Relaxed structures from a DFT study of K on Hf's site in HfO2 (Pca21)

They can include metastable forms and reference structures, such as a clean host or a free molecule. Learned potentials proposed many of the starting structures, and made any amorphous part.

A periodic cell (Hf31KO64, charge +1), relaxed in r2SCAN:
96
Lattice="10.4923 0 0 5.2462 -10.0601 0 5.2462 0 -10.1175" pbc="T T T"
Hf 15.889 -3.825 -10.09
Hf 13.255 -1.159 -10.108
Hf 10.731 -3.905 -10.041
Hf 18.128 -6.414 -9.76
O 6.458 -0.308 -9.639
O 14.478 -9.855 -8.856
O 19.578 -9.986 -8.754
O 11.902 -5.266 -8.83
O 9.184 -4.843 -8.825
O 14.518 -4.815 -8.826
O 11.792 -0.19 -8.828
O 17.037 -5.11 -8.74
O 16.648 -7.685 -8.522
O 8.673 -7.291 -8.251
O 13.923 -7.189 -8.318
O 11.177 -2.894 -8.253
O 5.971 -2.782 -8.3
O 13.776 -2.265 -8.305
O 8.584 -2.127 -8.288
O 11.307 -7.87 -7.959
Hf 18.206 -8.978 -7.56
Hf 7.717 -3.818 -7.557
Hf 4.933 -1.208 -7.586
Hf 10.322 -1.162 -7.56
Hf 12.998 -8.766 -7.507
Hf 10.335 -6.198 -7.532
Hf 15.554 -6.143 -7.546
Hf 12.935 -3.893 -7.536
O 6.505 -0.215 -6.576
O 9.082 -9.871 -6.261
O 14.39 -9.869 -6.323
O 6.48 -5.206 -6.292
O 11.721 -5.249 -6.267
O 14.34 -4.857 -6.303
O 9.096 -4.833 -6.295
O 11.728 -0.209 -6.258
O 7.167 -7.888 -5.788
O 15.061 -7.221 -5.794
O 7.168 -2.842 -5.775
O 4.51 -2.162 -5.764
O 9.803 -2.192 -5.786
O 9.822 -7.181 -5.706
O 12.419 -2.875 -5.715
O 12.523 -7.98 -5.625
Hf 10.671 -8.911 -5.114
Hf 8.078 -6.215 -5.054
Hf 5.448 -3.818 -5.066
Hf 8.084 -1.177 -5.099
Hf 15.933 -8.888 -5.018
Hf 13.304 -6.216 -5.007
Hf 10.662 -3.864 -5.029
Hf 13.269 -1.174 -4.965
O 6.653 -0.235 -3.898
O 9.317 -9.889 -3.799
O 14.538 -9.886 -3.829
O 6.699 -5.201 -3.81
O 9.306 -4.857 -3.773
O 14.541 -4.834 -3.812
O 11.922 -5.247 -3.749
O 11.899 -0.207 -3.616
O 11.203 -7.922 -3.26
O 8.61 -7.207 -3.267
O 13.913 -7.238 -3.263
O 5.981 -2.878 -3.267
O 8.606 -2.204 -3.3
O 5.983 -7.874 -3.244
O 11.194 -2.89 -3.197
O 3.329 -2.2 -3.211
Hf 5.183 -6.135 -2.696
Hf 12.942 -8.924 -2.617
Hf 5.1 -1.196 -2.574
Hf 7.751 -8.811 -2.451
Hf 10.361 -6.223 -2.527
Hf 7.733 -3.857 -2.503
Hf 12.872 -3.849 -2.506
Hf 10.24 -1.182 -2.475
O 14.162 -10.048 -1.401
O 9.111 -9.923 -1.274
O 6.489 -5.24 -1.279
O 9.118 -4.852 -1.26
O 6.403 -0.242 -1.29
O 11.728 -5.26 -1.197
O 3.993 -4.792 -1.245
O 1.264 -0.323 -1.05
O 4.08 -6.24 -0.888
O 12.491 -8.017 -0.761
O 7.307 -7.792 -0.816
O 4.584 -2.297 -0.784
O 9.873 -7.212 -0.732
O 1.945 -2.936 -0.695
O 7.178 -2.898 -0.693
O 9.754 -2.2 -0.713
K 5.033 -8.409 -0.084
Hf 10.644 -8.947 -0.048
Hf 8.087 -6.199 -0.009
Hf 2.953 -1.293 -0.029

A periodic cell (Hf63KO128, charge -3), relaxed in r2SCAN:
192
Lattice="0 10.0601 10.1175 0 10.0601 -10.1175 -10.4923 10.0601 0" pbc="T T T"
O -6.458 15.273 -8.86
O -3.861 14.925 -8.837
O -1.407 10.105 -8.722
O -9.002 19.804 -8.713
O -1.906 12.911 -8.312
O -7.122 17.903 -8.288
Hf -0.169 8.905 -7.592
Hf -2.789 11.201 -7.607
Hf -5.412 13.92 -7.596
Hf -8.044 16.265 -7.584
O -1.399 10.281 -6.269
O -4.042 14.904 -6.317
O -6.659 15.274 -6.326
O -9.285 19.907 -6.252
O -0.71 7.89 -5.761
O -3.316 12.232 -5.759
O -5.935 12.912 -5.803
O -8.564 17.258 -5.765
O -3.333 17.27 -5.777
O -5.954 17.949 -5.757
O -0.702 12.975 -5.667
O -8.49 22.228 -5.577
Hf -2.437 8.894 -5.05
Hf -5.063 11.241 -5.057
Hf -7.682 13.909 -5.056
Hf -10.315 16.268 -5.063
Hf -5.074 16.271 -5.052
Hf -10.308 21.315 -5.05
Hf -2.46 13.917 -5.034
Hf -7.709 18.953 -5.041
O -1.221 5.228 -3.819
O -3.82 9.883 -3.799
O -6.436 10.228 -3.808
O -1.198 10.262 -3.772
O -9.045 14.936 -3.819
O -3.831 14.917 -3.788
O -6.443 15.291 -3.794
O -1.205 15.28 -3.783
O -9.082 19.93 -3.759
O -3.828 19.933 -3.792
O -6.457 20.32 -3.786
O -9.075 24.972 -3.771
O -7.104 12.899 -3.317
O -9.799 17.275 -3.251
O -1.903 17.91 -3.295
O -1.921 7.915 -3.231
O -4.526 12.236 -3.248
O -1.936 12.939 -3.205
O -4.546 17.274 -3.244
O -7.177 17.961 -3.233
O -9.811 22.288 -3.187
O -7.169 23.01 -3.194
Hf -0.189 3.863 -2.545
Hf -2.808 6.231 -2.54
Hf -5.418 8.903 -2.518
Hf -0.165 8.9 -2.514
Hf -8.05 11.232 -2.517
Hf -2.787 11.235 -2.523
Hf -5.415 13.916 -2.527
Hf -0.176 13.927 -2.513
Hf -8.05 16.268 -2.526
Hf -2.792 16.273 -2.522
Hf -5.43 18.953 -2.518
Hf -8.052 21.309 -2.524
O -1.584 20.12 -1.376
O -1.427 5.422 -1.274
O -4.017 9.877 -1.271
O -6.587 10.305 -1.264
O -1.41 10.27 -1.259
O -4.03 14.906 -1.268
O -9.299 14.964 -1.293
O -6.659 15.291 -1.274
O -1.42 15.281 -1.262
O -9.289 19.949 -1.259
O -4.122 19.956 -1.261
O -6.696 20.309 -1.263
O -9.289 24.953 -1.253
O -0.849 3.114 -0.873
O -8.415 12.373 -0.91
O -3.359 7.242 -0.724
O -5.965 7.897 -0.734
O -0.686 7.95 -0.676
O -3.306 12.222 -0.708
O -0.701 12.929 -0.701
O -5.864 12.976 -0.689
O -8.589 17.284 -0.721
O -3.346 17.257 -0.728
O -5.964 17.946 -0.708
O -0.688 17.926 -0.697
O -8.571 22.294 -0.697
O -3.347 22.29 -0.712
O -5.952 22.992 -0.713
O -8.543 27.26 -0.644
Hf -2.441 3.887 -0.015
Hf -5.083 6.226 0.012
Hf -7.721 8.925 -0.001
Hf -2.45 8.9 0.003
Hf -5.074 11.244 0
K -10.387 11.298 0.035
Hf -7.695 13.921 -0.008
Hf -2.453 13.916 0.001
Hf -10.349 16.266 -0.01
Hf -5.076 16.26 0.002
Hf -7.712 18.95 0.003
Hf -2.47 18.938 0.034
Hf -10.325 21.299 0.002
Hf -5.095 21.3 0.007
Hf -7.696 23.987 0.001
Hf -10.318 26.324 0.034
O -1.24 5.242 1.265
O -3.829 9.879 1.263
O -6.437 10.235 1.259
O -1.212 10.258 1.264
O -9.105 14.884 1.262
O -3.843 14.89 1.259
O -1.207 15.233 1.258
O -6.458 15.299 1.278
O -9.094 19.927 1.254
O -3.921 19.904 1.255
O -6.491 20.315 1.266
O -9.072 24.937 1.276
O -4.531 7.218 1.808
O -1.927 7.896 1.814
O -4.544 12.23 1.83
O -7.161 12.898 1.794
O -1.927 12.907 1.812
O -9.793 17.256 1.823
O -4.553 17.254 1.817
O -1.892 17.83 1.798
O -7.181 17.947 1.817
O -9.791 22.285 1.809
O -4.537 22.29 1.813
O -7.159 22.975 1.803
O -9.8 27.281 1.854
O -9.742 12.245 2.265
Hf -2.801 6.204 2.533
Hf -5.43 8.885 2.535
Hf -0.178 8.885 2.521
Hf -2.804 11.23 2.534
Hf -5.444 13.906 2.53
Hf -0.171 13.909 2.532
Hf -2.805 16.239 2.538
Hf -8.06 16.251 2.534
Hf -5.436 18.945 2.522
Hf -8.047 21.292 2.521
Hf -0.196 3.854 2.581
Hf -8.067 11.21 2.57
O -1.43 5.232 3.812
O -4.04 9.87 3.796
O -6.651 10.234 3.808
O -1.419 10.24 3.782
O -9.281 14.906 3.821
O -4.059 14.893 3.796
O -6.67 15.277 3.797
O -1.418 15.273 3.783
O -9.285 19.936 3.76
O -4.032 19.925 3.789
O -6.661 20.31 3.789
O -9.295 24.959 3.794
O -0.698 7.885 4.326
O -3.337 12.227 4.335
O -5.948 12.922 4.348
O -0.716 12.914 4.316
O -8.576 17.267 4.347
O -5.952 17.944 4.333
O -8.569 22.305 4.306
O -3.325 17.259 4.352
Hf -10.317 21.291 5.048
Hf -2.438 8.884 5.071
Hf -5.076 11.231 5.061
Hf -7.695 13.92 5.096
Hf -2.457 13.911 5.052
Hf -10.32 16.277 5.088
Hf -5.079 16.267 5.058
Hf -7.7 18.954 5.063
O -1.194 10.252 6.299
O -3.837 14.908 6.32
O -6.448 15.285 6.328
O -9.088 19.959 6.254
O -1.936 12.9 6.801
O -9.777 22.322 6.812
O -4.565 12.24 6.863
O -9.787 17.266 6.891
O -4.554 17.282 6.857
O -7.168 17.948 6.866
Hf -0.163 8.917 7.638
Hf -2.802 11.233 7.603
Hf -5.414 13.926 7.598
Hf -8.049 16.286 7.624
O -9.083 19.744 8.728
O -4.036 14.925 8.852
O -6.652 15.285 8.852

A periodic cell (Hf63KO128, charge -1), relaxed in r2SCAN:
192
Lattice="0 10.0601 10.1175 0 10.0601 -10.1175 -10.4923 10.0601 0" pbc="T T T"
O -6.493 15.295 -8.858
O -1.393 10.144 -8.769
O -3.964 15.02 -8.752
O -9.059 19.874 -8.77
O -1.839 12.844 -8.254
O -7.149 17.934 -8.299
Hf -0.167 8.934 -7.636
Hf -2.785 11.134 -7.58
Hf -5.465 13.962 -7.566
Hf -8.06 16.284 -7.6
O -1.4 10.271 -6.283
O -4.049 14.909 -6.293
O -6.664 15.279 -6.33
O -9.291 19.921 -6.282
O -0.714 7.901 -5.785
O -3.336 12.234 -5.795
O -5.941 12.895 -5.827
O -8.571 17.268 -5.777
O -3.34 17.28 -5.767
O -5.958 17.956 -5.763
O -0.701 12.974 -5.666
O -8.507 22.238 -5.595
Hf -7.669 13.897 -5.071
Hf -10.319 16.305 -5.102
Hf -7.712 18.966 -5.061
Hf -2.436 8.876 -5.049
Hf -5.063 11.233 -5.043
Hf -2.467 13.913 -5.027
Hf -5.079 16.281 -5.039
Hf -10.309 21.312 -5.046
O -1.212 5.236 -3.825
O -3.826 9.869 -3.803
O -6.442 10.232 -3.805
O -1.202 10.235 -3.778
O -9.054 14.916 -3.838
O -3.832 14.912 -3.775
O -6.456 15.287 -3.799
O -1.206 15.272 -3.772
O -9.089 19.917 -3.772
O -3.847 19.909 -3.824
O -6.464 20.317 -3.796
O -9.073 24.967 -3.768
O -4.523 12.231 -3.253
O -7.111 12.9 -3.326
O -9.795 17.251 -3.263
O -1.907 17.91 -3.306
O -1.928 7.872 -3.243
O -1.933 12.919 -3.215
O -4.551 17.259 -3.236
O -7.186 17.953 -3.24
O -9.808 22.275 -3.187
O -7.161 22.999 -3.196
Hf -0.083 3.911 -2.731
Hf -2.877 6.232 -2.532
Hf -5.43 8.91 -2.521
Hf -0.169 8.871 -2.525
Hf -8.046 11.225 -2.508
Hf -2.784 11.223 -2.518
Hf -5.41 13.918 -2.529
Hf -0.177 13.919 -2.513
Hf -8.042 16.27 -2.52
Hf -2.785 16.27 -2.517
Hf -5.44 18.934 -2.539
Hf -8.056 21.299 -2.536
O -1.58 20.134 -1.403
O -4.02 9.861 -1.272
O -1.406 10.222 -1.263
O -6.599 10.302 -1.273
O -9.303 14.929 -1.306
O -4.029 14.896 -1.26
O -6.654 15.289 -1.275
O -1.417 15.27 -1.257
O -9.295 19.917 -1.26
O -4.117 19.92 -1.289
O -6.692 20.304 -1.27
O -9.286 24.948 -1.254
O -1.302 5.26 -1.237
O -1.176 3.815 -0.909
O -8.448 12.381 -0.906
O -3.265 22.198 -0.764
O -3.346 7.203 -0.736
O -0.732 7.822 -0.734
O -5.977 7.915 -0.742
O -3.301 12.212 -0.712
O -0.702 12.913 -0.706
O -5.874 12.965 -0.702
O -8.588 17.264 -0.706
O -3.343 17.253 -0.723
O -5.971 17.941 -0.711
O -0.704 17.927 -0.705
O -8.559 22.279 -0.701
O -5.924 22.977 -0.723
O -8.557 27.28 -0.663
K -0.09 1.533 -0.066
Hf -5.125 6.266 0.01
Hf -2.458 8.892 -0.001
Hf -7.764 8.955 -0.004
Hf -5.069 11.242 -0.001
Hf -7.674 13.913 -0.006
Hf -2.452 13.912 0.006
Hf -5.069 16.259 0.001
Hf -7.707 18.944 -0.002
Hf -2.463 18.943 0.012
Hf -5.106 21.246 -0.047
Hf -10.318 21.295 -0.004
Hf -7.699 23.98 -0.005
Hf -10.323 26.321 0.02
Hf -10.294 16.252 0.069
Hf -2.848 3.665 0.362
O -3.828 9.888 1.246
O -1.206 10.248 1.245
O -6.458 10.254 1.246
O -1.32 5.225 1.288
O -9.093 14.897 1.271
O -3.836 14.894 1.266
O -1.206 15.245 1.261
O -6.451 15.308 1.283
O -9.084 19.923 1.253
O -3.932 19.939 1.256
O -6.469 20.333 1.261
O -9.077 24.935 1.267
O -4.361 22.5 1.594
O -4.531 7.27 1.79
O -1.919 7.916 1.812
O -4.535 12.233 1.823
O -7.144 12.91 1.788
O -1.915 12.907 1.818
O -9.789 17.255 1.837
O -4.548 17.26 1.817
O -1.905 17.865 1.799
O -7.183 17.959 1.821
O -9.78 22.284 1.806
O -7.126 22.964 1.799
O -9.804 27.3 1.834
O -9.727 12.309 2.203
Hf -5.446 8.91 2.526
Hf -0.171 8.9 2.522
Hf -8.09 11.23 2.541
Hf -2.802 11.231 2.524
Hf -5.433 13.907 2.528
Hf -0.166 13.914 2.529
Hf -2.795 16.249 2.535
Hf -5.442 18.933 2.525
Hf -8.043 21.289 2.519
Hf -0.179 3.896 2.615
Hf -2.792 6.26 2.566
Hf -8.034 16.258 2.555
O -1.437 5.244 3.838
O -4.038 9.878 3.774
O -6.659 10.252 3.795
O -1.401 10.251 3.767
O -9.272 14.922 3.831
O -4.049 14.887 3.806
O -6.659 15.279 3.804
O -1.42 15.272 3.785
O -9.275 19.934 3.757
O -4.034 19.925 3.784
O -6.656 20.308 3.788
O -9.293 24.972 3.784
O -0.698 7.886 4.314
O -3.323 12.219 4.343
O -5.944 12.926 4.347
O -0.696 12.931 4.341
O -5.948 17.938 4.336
O -8.574 22.304 4.302
O -8.571 17.271 4.354
O -3.331 17.253 4.358
Hf -5.088 11.227 5.042
Hf -5.083 16.251 5.049
Hf -10.316 21.276 5.026
Hf -2.43 8.885 5.058
Hf -7.69 13.913 5.102
Hf -2.454 13.902 5.052
Hf -10.323 16.285 5.106
Hf -7.697 18.955 5.066
O -1.199 10.248 6.278
O -3.829 14.896 6.343
O -6.44 15.28 6.333
O -9.088 19.964 6.254
O -1.868 12.886 6.822
O -9.78 22.309 6.821
O -4.548 12.236 6.854
O -9.785 17.268 6.893
O -4.546 17.256 6.878
O -7.159 17.947 6.863
Hf -2.802 11.2 7.521
Hf -0.161 8.922 7.641
Hf -5.41 13.917 7.602
Hf -8.05 16.283 7.622
O -9.131 19.804 8.743
O -4.044 14.904 8.909
O -6.659 15.277 8.857

A periodic cell (Hf63KO128, charge +1), relaxed in r2SCAN:
192
Lattice="0 10.0601 10.1175 0 10.0601 -10.1175 -10.4923 10.0601 0" pbc="T T T"
O -1.374 10.15 -8.786
O -6.49 15.29 -8.846
O -9.067 19.821 -8.757
O -3.965 15.03 -8.731
O -1.781 12.844 -8.288
O -7.141 17.941 -8.299
Hf -0.154 8.928 -7.64
Hf -2.754 11.141 -7.589
Hf -8.052 16.287 -7.589
Hf -5.466 13.965 -7.546
O -1.385 10.269 -6.29
O -4.043 14.906 -6.275
O -6.656 15.286 -6.307
O -9.28 19.971 -6.307
O -0.696 7.905 -5.767
O -3.336 12.237 -5.806
O -5.947 12.904 -5.783
O -0.695 12.932 -5.807
O -8.572 17.275 -5.769
O -3.346 17.275 -5.753
O -5.952 17.962 -5.758
O -8.576 22.304 -5.761
Hf -5.032 11.234 -5.06
Hf -7.678 13.897 -5.057
Hf -10.312 16.305 -5.085
Hf -7.707 18.968 -5.062
Hf -2.421 8.878 -5.047
Hf -2.462 13.904 -5.034
Hf -5.083 16.272 -5.022
Hf -10.31 21.307 -5.042
O -1.221 5.231 -3.816
O -3.829 9.869 -3.803
O -6.447 10.229 -3.824
O -1.201 10.23 -3.776
O -9.064 14.903 -3.81
O -3.836 14.885 -3.764
O -6.458 15.24 -3.774
O -1.203 15.237 -3.781
O -9.083 19.918 -3.78
O -3.841 19.891 -3.821
O -6.462 20.3 -3.796
O -9.063 24.965 -3.767
O -1.916 12.886 -3.26
O -1.889 17.87 -3.322
O -1.927 7.869 -3.231
O -4.552 12.222 -3.239
O -7.184 12.885 -3.225
O -9.792 17.225 -3.22
O -4.554 17.238 -3.22
O -7.183 17.92 -3.244
O -9.789 22.287 -3.227
O -7.164 22.983 -3.22
Hf -0.086 3.904 -2.713
Hf -7.992 11.072 -2.668
Hf -2.863 6.227 -2.518
Hf -5.42 8.886 -2.509
Hf -0.171 8.867 -2.521
Hf -2.792 11.22 -2.522
Hf -5.446 13.898 -2.496
Hf -0.167 13.91 -2.505
Hf -8.023 16.244 -2.505
Hf -2.787 16.246 -2.524
Hf -5.445 18.922 -2.532
Hf -8.052 21.296 -2.526
O -1.646 20.041 -1.433
O -4.032 9.862 -1.268
O -1.42 10.227 -1.261
O -6.639 10.312 -1.282
O -1.419 15.26 -1.258
O -9.299 19.911 -1.256
O -4.142 19.914 -1.284
O -6.703 20.297 -1.266
O -1.238 5.329 -1.248
O -9.222 14.755 -1.228
O -4.047 14.852 -1.232
O -6.611 15.315 -1.236
O -9.279 24.951 -1.249
O -1.229 3.884 -0.926
O -3.241 22.18 -0.757
O -3.347 7.203 -0.724
O -0.718 7.841 -0.709
O -5.972 7.927 -0.731
O -3.367 12.243 -0.727
O -6.121 12.873 -0.669
O -0.725 12.896 -0.717
O -8.574 17.224 -0.699
O -3.334 17.237 -0.734
O -0.692 17.921 -0.683
O -5.971 17.951 -0.692
O -8.571 22.282 -0.703
O -5.924 22.972 -0.728
O -8.566 27.313 -0.684
K -0.326 1.552 -0.284
Hf -5.126 6.267 0.02
Hf -2.458 8.89 0.005
Hf -7.785 8.956 -0.001
Hf -5.062 11.226 0.002
Hf -2.45 13.916 0.026
Hf -5.039 16.28 0.002
Hf -7.708 18.946 0.007
Hf -2.48 18.919 0.037
Hf -5.108 21.243 -0.047
Hf -10.318 21.295 0.004
Hf -7.694 23.977 0.005
Hf -10.315 26.311 0.032
Hf -10.261 16.281 0.079
Hf -7.595 14.042 0.194
Hf -2.882 3.662 0.366
O -8.756 12.306 0.55
O -3.844 9.891 1.243
O -1.305 5.258 1.3
O -6.468 10.283 1.254
O -1.216 10.262 1.253
O -3.825 14.908 1.295
O -9.092 14.971 1.343
O -1.2 15.245 1.267
O -6.441 15.335 1.311
O -9.083 19.937 1.254
O -3.921 19.953 1.26
O -6.469 20.337 1.258
O -9.069 24.931 1.277
O -4.337 22.517 1.592
O -4.531 7.276 1.8
O -1.93 7.934 1.825
O -4.525 12.242 1.809
O -9.606 12.403 1.764
O -1.905 12.91 1.835
O -9.785 17.293 1.839
O -4.529 17.277 1.812
O -1.896 17.87 1.813
O -7.181 17.981 1.846
O -9.772 22.288 1.826
O -7.12 22.962 1.824
O -9.799 27.281 1.846
O -7.079 13.039 2.058
Hf -5.441 8.908 2.536
Hf -0.175 8.919 2.523
Hf -8.014 11.213 2.487
Hf -2.8 11.23 2.53
Hf -0.155 13.923 2.541
Hf -5.418 18.948 2.52
Hf -8.042 21.289 2.531
Hf -0.22 4.01 2.59
Hf -2.812 6.287 2.577
Hf -5.356 13.912 2.612
Hf -8.028 16.308 2.619
Hf -2.777 16.258 2.558
O -1.431 5.242 3.825
O -4.024 9.877 3.775
O -6.651 10.273 3.789
O -1.385 10.27 3.786
O -9.299 14.951 3.842
O -6.638 15.309 3.839
O -1.395 15.272 3.796
O -9.272 19.939 3.757
O -4.007 19.926 3.777
O -6.629 20.32 3.783
O -9.268 24.961 3.807
O -4.005 14.91 3.859
O -0.698 7.884 4.306
O -3.314 12.228 4.34
O -5.934 17.943 4.334
O -0.663 12.939 4.383
O -8.579 17.275 4.379
O -3.321 17.262 4.375
O -8.566 22.272 4.378
O -5.895 12.954 4.451
Hf -7.666 18.934 5.023
Hf -10.334 21.265 5.041
Hf -2.418 8.878 5.062
Hf -5.072 11.222 5.064
Hf -7.689 13.907 5.077
Hf -2.438 13.904 5.072
Hf -10.335 16.295 5.138
Hf -5.075 16.257 5.078
O -9.07 19.918 6.22
O -1.177 10.218 6.295
O -3.823 14.887 6.371
O -6.442 15.288 6.356
O -1.837 12.855 6.826
O -4.54 12.217 6.879
O -9.784 17.257 6.913
O -4.542 17.256 6.896
O -7.157 17.96 6.859
O -9.751 22.256 7.008
Hf -2.816 11.182 7.52
Hf -5.412 13.915 7.597
Hf -8.036 16.275 7.616
Hf -0.171 8.887 7.671
O -9.144 19.92 8.736
O -4.032 14.896 8.931
O -6.651 15.282 8.871

A periodic cell (Hf63KO128, charge +3), relaxed in r2SCAN:
192
Lattice="0 10.0601 10.1175 0 10.0601 -10.1175 -10.4923 10.0601 0" pbc="T T T"
O -6.482 15.274 -8.877
O -1.361 10.111 -8.764
O -3.943 14.992 -8.758
O -1.659 12.777 -8.305
O -7.102 17.908 -8.273
Hf -0.167 8.887 -7.644
Hf -2.769 11.127 -7.585
Hf -5.441 13.948 -7.569
Hf -8.062 16.237 -7.601
O -6.642 15.283 -6.359
O -9.234 19.904 -6.37
O -1.391 10.26 -6.287
O -4.03 14.906 -6.29
O -8.68 22.368 -6.055
O -0.702 7.905 -5.806
O -3.336 12.226 -5.837
O -5.949 12.886 -5.847
O -8.568 17.246 -5.794
O -3.365 17.314 -5.824
O -5.948 17.954 -5.751
O -0.744 12.977 -5.641
Hf -2.451 8.858 -5.054
Hf -5.054 11.225 -5.055
Hf -7.677 13.939 -5.125
Hf -10.326 16.303 -5.097
Hf -7.714 18.928 -5.059
Hf -10.385 21.242 -5.083
Hf -2.484 13.878 -5.002
Hf -5.067 16.281 -5.041
O -9.058 14.923 -3.855
O -1.209 5.214 -3.824
O -3.835 9.853 -3.8
O -1.21 10.231 -3.79
O -6.452 10.263 -3.767
O -3.842 14.907 -3.773
O -1.211 15.246 -3.773
O -6.464 15.329 -3.822
O -9.098 19.943 -3.828
O -3.857 19.899 -3.823
O -6.469 20.31 -3.806
O -9.054 24.969 -3.769
O -7.089 13.004 -3.383
O -1.978 17.847 -3.369
O -1.916 7.859 -3.264
O -4.514 12.249 -3.298
O -9.787 17.251 -3.264
O -9.752 22.307 -3.345
O -7.153 22.952 -3.318
O -1.935 12.898 -3.201
O -4.562 17.237 -3.226
O -7.203 17.965 -3.232
Hf -0.061 3.892 -2.743
Hf -5.386 13.958 -2.57
Hf -2.849 6.221 -2.535
Hf -5.431 8.888 -2.525
Hf -0.171 8.86 -2.521
Hf -2.801 11.209 -2.513
Hf -0.167 13.888 -2.535
Hf -2.815 16.215 -2.497
Hf -8.031 16.265 -2.531
Hf -5.443 18.925 -2.54
Hf -8.048 21.285 -2.546
Hf -7.801 11.493 -2.347
O -1.604 20.092 -1.389
O -4.056 9.856 -1.266
O -1.422 10.2 -1.268
O -9.267 14.889 -1.301
O -6.626 15.272 -1.279
O -1.413 15.254 -1.256
O -9.293 19.905 -1.258
O -4.125 19.909 -1.282
O -6.694 20.294 -1.27
O -9.283 24.953 -1.26
O -1.269 5.287 -1.241
O -6.676 10.185 -1.187
O -4.035 14.866 -1.248
O -1.193 3.833 -0.951
O -6.003 12.803 -0.907
O -5.939 7.83 -0.758
O -8.527 12.34 -0.757
O -3.242 22.184 -0.772
O -8.574 22.29 -0.761
O -5.932 22.951 -0.765
O -3.321 7.179 -0.742
O -0.716 7.81 -0.742
O -3.331 12.209 -0.717
O -0.7 12.88 -0.738
O -8.573 17.231 -0.684
O -3.344 17.234 -0.722
O -5.975 17.934 -0.704
O -0.721 17.908 -0.717
O -8.59 27.344 -0.724
K -0.174 1.533 -0.088
Hf -5.104 21.236 -0.054
Hf -5.079 6.186 -0.015
Hf -2.436 8.869 0.011
Hf -5.045 11.227 -0.002
Hf -2.443 13.894 0
Hf -7.678 13.953 -0.004
Hf -5.067 16.261 0.01
Hf -7.699 18.938 0.008
Hf -2.498 18.923 0.047
Hf -10.31 21.283 0.007
Hf -7.695 23.956 -0.014
Hf -10.333 26.283 0.003
Hf -7.607 8.761 0.103
Hf -10.277 16.253 0.058
Hf -2.819 3.636 0.365
O -9.013 9.873 1.148
O -1.335 5.221 1.296
O -3.776 9.88 1.261
O -6.341 10.154 1.281
O -1.171 10.232 1.25
O -9.14 14.811 1.296
O -3.836 14.876 1.266
O -1.196 15.239 1.256
O -6.472 15.253 1.275
O -9.06 19.904 1.319
O -3.916 19.941 1.262
O -6.452 20.32 1.263
O -9.075 24.932 1.253
O -4.278 22.509 1.579
O -4.503 7.246 1.748
O -7.131 12.813 1.698
O -1.886 7.914 1.828
O -4.529 12.235 1.784
O -1.891 12.897 1.792
O -4.54 17.25 1.811
O -1.894 17.84 1.802
O -7.17 17.94 1.834
O -9.751 22.285 1.791
O -7.091 22.936 1.774
O -9.753 27.325 1.776
O -9.79 17.224 1.853
Hf -7.881 11.047 2.407
Hf -2.802 6.269 2.548
Hf -2.773 11.241 2.511
Hf -5.427 13.886 2.525
Hf -0.158 13.901 2.513
Hf -2.793 16.22 2.528
Hf -5.425 18.932 2.515
Hf -5.33 8.849 2.582
Hf -0.147 8.903 2.562
Hf -8.047 16.27 2.556
Hf -8.028 21.3 2.553
Hf -0.265 4.023 2.678
O -9.528 12.309 2.834
O -1.431 5.252 3.839
O -4.018 9.899 3.789
O -6.645 10.23 3.794
O -1.391 10.266 3.76
O -4.057 14.863 3.805
O -6.648 15.296 3.794
O -1.416 15.259 3.783
O -4.01 19.908 3.775
O -6.631 20.299 3.797
O -9.288 24.975 3.765
O -9.275 14.94 3.85
O -9.265 19.927 3.92
O -0.705 7.891 4.343
O -3.348 12.239 4.317
O -6.038 12.883 4.303
O -0.696 12.924 4.32
O -3.321 17.232 4.35
O -5.93 17.94 4.343
O -8.584 22.323 4.305
O -8.562 17.267 4.363
Hf -2.458 8.92 5.005
Hf -5.046 16.253 5.049
Hf -5.086 11.242 5.062
Hf -2.454 13.899 5.052
Hf -7.659 14.029 5.094
Hf -10.331 16.298 5.132
Hf -7.617 18.91 5.065
Hf -10.337 21.346 5.081
O -1.235 10.218 6.275
O -3.825 14.885 6.342
O -6.443 15.264 6.304
O -9.158 19.799 6.372
O -4.524 12.24 6.833
O -1.805 12.829 6.784
O -7.146 17.924 6.846
O -9.672 22.298 6.836
O -9.818 17.21 6.92
O -4.535 17.246 6.873
Hf -2.804 11.188 7.52
Hf -0.415 8.751 7.588
Hf -5.407 13.898 7.588
Hf -8.05 16.276 7.618
O -9.101 19.881 7.869
O -6.657 15.25 8.835
O -4.015 14.852 8.904
